Relaxed structures: Y3ScO

In Y3ScO, one O atom in 7 was replaced by C, N or Cl. All runs used one cell of 35 atoms, in which the atoms and the lattice relaxed.

Y3ScO (R-3m), relaxed in r2SCAN:
{"group": "R-3m", "cell": {"a": 6.895, "c": 8.447}, "sites": [["O", "3b", 0, 0, 0.5], ["Sc", "3a", 0, 0, 0], ["Y", "9e", 0, 0.5, 0]]}

Y3ScO (R-3m), relaxed in PBEsol:
{"group": "R-3m", "cell": {"a": 6.788, "c": 8.318}, "sites": [["O", "3b", 0, 0, 0.5], ["Sc", "3a", 0, 0, 0], ["Y", "9e", 0, 0.5, 0]]}

Y3ScO (R-3m), relaxed in HSE06:
{"group": "R-3m", "cell": {"a": 6.904, "c": 8.462}, "sites": [["O", "3b", 0, 0, 0.5], ["Sc", "3a", 0, 0, 0], ["Y", "9e", 0, 0.5, 0]]}

C substituting for O in Y3ScO (R-3m), 1 in 7, relaxed in r2SCAN:
{"group": "R-3", "cell": {"a": 18.324, "c": 8.477}, "sites": [["C", "3b", 0, 0, 0.5], ["O", "18f", 0.0477, 0.2394, 0.1651], ["Sc", "3a", 0, 0, 0], ["Sc", "18f", 0.0479, 0.2394, 0.6677], ["Y", "9e", 0, 0.5, 0], ["Y", "18f", 0.0234, 0.6188, 0.3322], ["Y", "18f", 0.0242, 0.1203, 0.332], ["Y", "18f", 0.0716, 0.8571, 0.0001]]}

C substituting for O in Y3ScO (R-3m), 1 in 7, relaxed in PBEsol:
{"group": "R-3", "cell": {"a": 18.043, "c": 8.349}, "sites": [["C", "3b", 0, 0, 0.5], ["O", "18f", 0.0479, 0.2392, 0.1653], ["Sc", "3a", 0, 0, 0], ["Sc", "18f", 0.048, 0.2396, 0.6679], ["Y", "9e", 0, 0.5, 0], ["Y", "18f", 0.0235, 0.619, 0.3327], ["Y", "18f", 0.024, 0.1202, 0.3321], ["Y", "18f", 0.0717, 0.857, 0.9999]]}

C substituting for O in Y3ScO (R-3m), 1 in 7, relaxed in HSE06:
{"group": "R-3", "cell": {"a": 18.352, "c": 8.489}, "sites": [["C", "3b", 0, 0, 0.5], ["O", "18f", 0.047, 0.2392, 0.1654], ["Sc", "3a", 0, 0, 0], ["Sc", "18f", 0.0478, 0.2392, 0.6675], ["Y", "9e", 0, 0.5, 0], ["Y", "18f", 0.023, 0.6182, 0.3313], ["Y", "18f", 0.0243, 0.1206, 0.3317], ["Y", "18f", 0.0715, 0.8572, 0.0008]]}

N substituting for O in Y3ScO (R-3m), 1 in 7, relaxed in r2SCAN:
{"group": "R-3", "cell": {"a": 18.263, "c": 8.454}, "sites": [["N", "3b", 0, 0, 0.5], ["O", "18f", 0.0477, 0.2383, 0.1667], ["Sc", "3a", 0, 0, 0], ["Sc", "18f", 0.048, 0.2396, 0.6679], ["Y", "9e", 0, 0.5, 0], ["Y", "18f", 0.0238, 0.1183, 0.3349], ["Y", "18f", 0.0239, 0.6189, 0.3324], ["Y", "18f", 0.0713, 0.8573, 0]]}

N substituting for O in Y3ScO (R-3m), 1 in 7, relaxed in PBEsol:
{"group": "R-3", "cell": {"a": 17.983, "c": 8.326}, "sites": [["N", "3b", 0, 0, 0.5], ["O", "18f", 0.0478, 0.2383, 0.1666], ["Sc", "3a", 0, 0, 0], ["Sc", "18f", 0.048, 0.2396, 0.6679], ["Y", "9e", 0, 0.5, 0], ["Y", "18f", 0.0237, 0.1183, 0.3347], ["Y", "18f", 0.0239, 0.619, 0.3328], ["Y", "18f", 0.0713, 0.8572, 0.9999]]}

N substituting for O in Y3ScO (R-3m), 1 in 7, relaxed in HSE06:
{"group": "R-3", "cell": {"a": 18.29, "c": 8.465}, "sites": [["N", "3b", 0, 0, 0.5], ["O", "18f", 0.0473, 0.2382, 0.167], ["Sc", "3a", 0, 0, 0], ["Sc", "18f", 0.0479, 0.2395, 0.6678], ["Y", "9e", 0, 0.5, 0], ["Y", "18f", 0.0236, 0.6186, 0.3317], ["Y", "18f", 0.0239, 0.1184, 0.335], ["Y", "18f", 0.0712, 0.8575, 0.0002]]}

Cl substituting for O in Y3ScO (R-3m), 1 in 7, relaxed in r2SCAN:
{"group": "R-3", "cell": {"a": 18.444, "c": 8.544}, "sites": [["Cl", "3b", 0, 0, 0.5], ["O", "18f", 0.048, 0.2421, 0.1601], ["Sc", "3a", 0, 0, 0], ["Sc", "18f", 0.0467, 0.2345, 0.6635], ["Y", "9e", 0, 0.5, 0], ["Y", "18f", 0.0218, 0.619, 0.3353], ["Y", "18f", 0.0251, 0.1292, 0.3181], ["Y", "18f", 0.0728, 0.8555, 0.0002]]}

Cl substituting for O in Y3ScO (R-3m), 1 in 7, relaxed in PBEsol:
{"group": "R-3", "cell": {"a": 18.152, "c": 8.41}, "sites": [["Cl", "3b", 0, 0, 0.5], ["O", "18f", 0.0481, 0.2418, 0.1607], ["Sc", "3a", 0, 0, 0], ["Sc", "18f", 0.0468, 0.2349, 0.6638], ["Y", "9e", 0, 0.5, 0], ["Y", "18f", 0.0222, 0.6192, 0.3354], ["Y", "18f", 0.025, 0.1281, 0.3192], ["Y", "18f", 0.0726, 0.8556, 0.0003]]}

Cl substituting for O in Y3ScO (R-3m), 1 in 7, relaxed in HSE06:
{"group": "R-3", "cell": {"a": 18.463, "c": 8.556}, "sites": [["Cl", "3b", 0, 0, 0.5], ["O", "18f", 0.0481, 0.2425, 0.1594], ["Sc", "3a", 0, 0, 0], ["Sc", "18f", 0.0465, 0.234, 0.6627], ["Y", "9e", 0, 0.5, 0], ["Y", "18f", 0.0209, 0.6184, 0.3362], ["Y", "18f", 0.025, 0.1299, 0.3182], ["Y", "18f", 0.0726, 0.8555, 0.0008]]}
